Tetragonal Co3PtN from first principles

Co3PtN was modelled from Mn3PtN (Pm-3m) by replacing Mn by Co.

Method
The geometry is from PBEsol (VASP, 520 eV cutoff) under symmetry constraints. Values from the machine-learned potential MACE-MPA-0 follow a separate relaxation.

Computing times, on virtual CPUs of a shared AMD EPYC server
Method | k-points | One run
PBEsol (VASP) | 9×9×5 | not given
mBEEF (VASP) | 9×9×5 | not given
r2SCAN (our DFT code) | 9×9×5 | 2 min on 1 CPU
HSE12 (our DFT code) | 5×5×3 | 3 min on 2 CPUs
MACE-MPA-0 | n/a | under 1 s on 1 CPU
PBEsol+DMFT (w2dynamics) | 16×16×16 | not given
One run is the wall time to compute the 10-atom cell from scratch, at fixed geometry with those k-points, plus any analysis of its bands, orbitals and charges, which differs between methods. DMFT's k-points and times are for primitive cells, which can have fewer atoms, and one run covers its bands and all the iterations of its loop.

The relaxed crystal lies within 0.1 Å of the higher symmetry Pm-3m. In a test of crystals so near a higher symmetry, about one in twenty had stopped over 1 meV per atom short of its minimum. The anisotropy is the energy with the spins across an axis, as a mean over such directions, less that with them along it. Here that axis is the magnetic structure's main axis of symmetry. It is the spin-orbit part alone, with no dipolar or shape energy, for a perfectly ordered crystal at 0 K, from the magnetic force theorem on a finer k-mesh than the one listed (in the first method, 17×17×9). In tests on 17 metals, PBEsol gave the measured sign for 16, but came within a factor of two for only 10. Bulk Co3PtN was computed with one antiparallel order, which can lower its symmetry. At its relaxed geometry under PBEsol, the parallel order ends about 125 meV per magnetic atom lower, so the moment, gap and stability given are not the ground state's. A review of the runs doubts the magnetocrystalline anisotropy (positive for an easy axis) and magnetocrystalline anisotropy per volume (positive for an easy axis) from r2SCAN (our DFT code), as the result may have an error that comes from the set-up or the analysis.

Structure
The crystal is tetragonal (P-4m2). Its 10-atom cell in JSON:
{"lattice_angstrom": [[3.7392, 0.0, 0.0], [0.0, 3.7392, 0.0], [0.0, 0.0, 7.4663]], "species": ["N", "N", "Co", "Co", "Co", "Co", "Co", "Co", "Pt", "Pt"], "fractional": [[0.5, 0.5, 0.25], [0.5, 0.5, 0.75], [0.0, 0.5, 0.2455], [0.5, 0.0, 0.2545], [0.5, 0.5, 0.0], [0.0, 0.5, 0.7455], [0.5, 0.0, 0.7545], [0.5, 0.5, 0.5], [0.0, 0.0, 0.0], [0.0, 0.0, 0.5]]}

Properties
Method | Formation energy (eV/atom) | Volume per atom (Å³) | Magnetocrystalline anisotropy (positive for an easy axis), in meV/atom | Magnetocrystalline anisotropy per volume (positive for an easy axis), in MJ/m³
PBEsol | −0.023 | 10.44 | −0.475 | −7.29
MACE-MPA-0 | −0.077 | 10.64 | n/a | n/a

It has no band gap in PBEsol, and the states at the Fermi level are mainly Co d. r2SCAN in our DFT code disagrees on the magnetocrystalline anisotropy (positive for an easy axis), giving 0.081 meV/atom. LDA in our DFT code has no result, as its electronic state failed the program's own checks. The hybrid HSE06 in our DFT code has no result, as its electronic state failed the program's own checks. Dynamical mean-field theory (PBEsol+DMFT in w2dynamics; U = 8.1 eV and J = 0.88 eV on Co d; a static U of 6 eV on N p) describes the paramagnet at 600 K. Such results depend on U and J, and some true Mott insulators stay metals. The paramagnet is a Fermi liquid. It has a mass enhancement of 2.2 and unscreened d moments of up to 0.8 μB.

Stability
At 0 K, r2SCAN in our DFT code finds it unstable in this magnetic order.